Computed properties of KIBr (C2/m)

This crystal was modelled from KBr2 (C2/m) by replacing 50% of the Br by I in an ordered pattern.

How was it computed?
VASP relaxed the cell in PBEsol, with PBE PAW potentials (K_sv, Br, I), a 450 eV cutoff, Gaussian smearing of 0.02 eV. That geometry also served for the hybrid HSE06 (VASP). A copy was also relaxed with the machine-learned potential MACE-MPA-0.

Computing times, on virtual CPUs of a shared Intel Xeon server
Method | k-points | One run
PBEsol (VASP) | 7×7×3 | 2.5 min on 1 CPU
r2SCAN (VASP) | 7×7×3 | 3.6 min on 2 CPUs
DD-r2SCANH (VASP) | 4×4×2 | 72 s on 16 CPUs
HSE06 (VASP) | 4×4×2 | 86 s on 16 CPUs
MACE-MPA-0 | n/a | under 1 s on 1 CPU
One run is the wall time to compute the 6-atom cell from scratch, at fixed geometry with those k-points, plus any analysis of its bands, orbitals and charges, which differs between methods. One run of DD-r2SCANH (VASP) leaves out the run for its permittivity. Semilocal runs correct the energies, forces and stresses of HSE06 (VASP) for a coarse k-mesh, and a single run's time leaves them out.

Spin-orbit coupling is left out of the properties listed below, though the crystal holds I. The formation energy's elemental references include the Br2 molecule and the I2 molecule. The HSE06 k-mesh is coarse, which can put its gap about 0.05 eV off.

Where are the atoms?
{"space_group": "C2/m (No. 12)", "abc_angstrom": [9.09, 5.071, 12.444], "angles": [90, 109.47, 90], "sites": [["K", "4i", 0.2473, 0, 0.6659], ["I", "2a", 0, 0, 0], ["I", "2d", 0, 0.5, 0.5], ["Br", "4i", 0.0311, 0, 0.2241]]}

What does the calculation predict?
Property | Method and value
Band gap (eV) | PBEsol gives 2.04, HSE06 gives 3.16
Formation energy (eV/atom) | PBEsol gives −1.267, MACE-MPA-0 gives −1.297
Volume per atom (Å³) | PBEsol gives 45.07, MACE-MPA-0 gives 48.41
Bulk modulus (GPa) | MACE-MPA-0 gives 10

In PBEsol the gap is indirect; the valence edge is mainly I p and Br p; the conduction edge is mainly I p and Br p. The hybrid DD-r2SCANH in the program VASP disagrees on the band gap, giving 4.50 eV.

What is known of its stability?
At 0 K, PBEsol finds no imaginary vibration at the zone centre, though local-orbital WC in the program SIESTA finds almost no stiffness against one strain. Its PBEsol energy of mixing from KBr2 and KI2 in the C2/m structure is −39 meV/atom.